Relaxed structures: VP2S6

Sheets with different numbers of (0001) layers were taken from layered VP2S6, stacked as in the bulk. Indices refer to the conventional cell of the ordered crystal (R3). Each sheet stands free in vacuum, and its atoms and in-plane lattice relaxed.

VP2S6 (R3), spin-polarized, relaxed in rVV10:
{"group": "R3", "cell": {"a": 5.968, "c": 18.804}, "sites": [["P", "3a", 0, 0, 0.2752], ["P", "3a", 0, 0, 0.3914], ["S", "9b", 0.014, 0.3172, 0.0841], ["S", "9b", 0.0142, 0.6976, 0.916], ["V", "3a", 0, 0, 0.9999]]}

VP2S6 (R3), spin-polarized, relaxed in r2SCAN+rVV10:
{"group": "R3", "cell": {"a": 5.902, "c": 18.844}, "sites": [["P", "3a", 0, 0, 0.6095], ["P", "3a", 0, 0, 0.724], ["S", "9b", 0.0278, 0.3474, 0.5838], ["S", "9b", 0.0284, 0.6804, 0.7495], ["V", "3a", 0, 0, 0]]}

A sheet of VP2S6 (R3), 1 layer, spin-polarized, relaxed in r2SCAN+D3(BJ):
9
Lattice="5.9069 0 0 -2.9535 5.1155 0 0 0 16.1611" pbc="T T F"
S 0.84 1.631 6.505
S -1.961 3.573 6.505
S 1.121 5.027 6.505
P 0 3.41 7.004
V 0 0 8.08
P 0 3.41 9.156
S -0.84 1.631 9.655
S 1.961 3.573 9.655
S -1.121 5.027 9.655

A sheet of VP2S6 (R3), 1 layer, spin-polarized, relaxed in rVV10:
9
Lattice="5.9747 0 0 -2.9874 5.1743 0 0 0 16.1611" pbc="T T F"
S 0.838 1.638 6.483
S -1.988 3.629 6.483
S 1.15 5.081 6.483
P 0 3.45 6.99
V 0 0 8.08
P 0 3.45 9.171
S -0.838 1.638 9.677
S 1.988 3.629 9.677
S -1.15 5.081 9.677

A sheet of VP2S6 (R3), 1 layer, spin-polarized, relaxed in r2SCAN+rVV10:
9
Lattice="5.9097 0 0 -2.9549 5.118 0 0 0 16.1611" pbc="T T F"
S 0.841 1.632 6.506
S -1.962 3.573 6.506
S 1.121 5.031 6.506
P 0 3.412 7.004
V 0 0 8.08
P 0 3.412 9.156
S -0.841 1.632 9.654
S 1.962 3.573 9.654
S -1.121 5.031 9.654

A sheet of VP2S6 (R3), 2 layers, spin-polarized, relaxed in r2SCAN+D3(BJ):
18
Lattice="5.9003 0 0 -2.9502 5.1098 0 0 0 22.4294" pbc="T T F"
S 0.84 1.628 6.503
S -1.96 3.568 6.503
S 1.12 5.023 6.503
P 0 3.407 7
V 0 0 8.084
P 0 3.407 9.152
S -0.86 1.633 9.639
S 1.966 3.549 9.639
S -1.106 5.038 9.639
S 3.933 0.146 12.79
S 1.11 1.631 12.79
S 3.807 3.333 12.79
P 0 0 13.275
V 2.95 1.703 14.344
P 0 0 15.428
S 1.96 0.163 15.926
S 4.78 1.616 15.926
S 2.111 3.331 15.926

A sheet of VP2S6 (R3), 2 layers, spin-polarized, relaxed in rVV10:
18
Lattice="5.9714 0 0 -2.9857 5.1714 0 0 0 22.4294" pbc="T T F"
S 0.837 1.635 6.479
S -1.988 3.629 6.479
S 1.151 5.079 6.479
P 0 3.448 6.98
V 0 0 8.085
P 0 3.448 9.163
S -0.864 1.642 9.657
S 1.996 3.602 9.657
S -1.131 5.099 9.657
S 3.975 0.159 12.772
S 1.136 1.649 12.772
S 3.846 3.363 12.772
P 0 0 13.266
V 2.986 1.724 14.341
P 0 0 15.448
S 1.988 0.183 15.95
S 4.819 1.63 15.95
S 2.15 3.358 15.95

A sheet of VP2S6 (R3), 2 layers, spin-polarized, relaxed in r2SCAN+rVV10:
18
Lattice="5.906 0 0 -2.953 5.1147 0 0 0 22.4294" pbc="T T F"
S 0.841 1.63 6.493
S -1.962 3.571 6.493
S 1.121 5.028 6.493
P 0 3.41 6.989
V 0 0 8.073
P 0 3.41 9.143
S -0.861 1.634 9.63
S 1.968 3.552 9.63
S -1.108 5.043 9.63
S 3.936 0.146 12.8
S 1.111 1.633 12.8
S 3.812 3.336 12.8
P 0 0 13.284
V 2.953 1.705 14.355
P 0 0 15.438
S 1.962 0.162 15.935
S 4.785 1.618 15.935
S 2.113 3.335 15.935
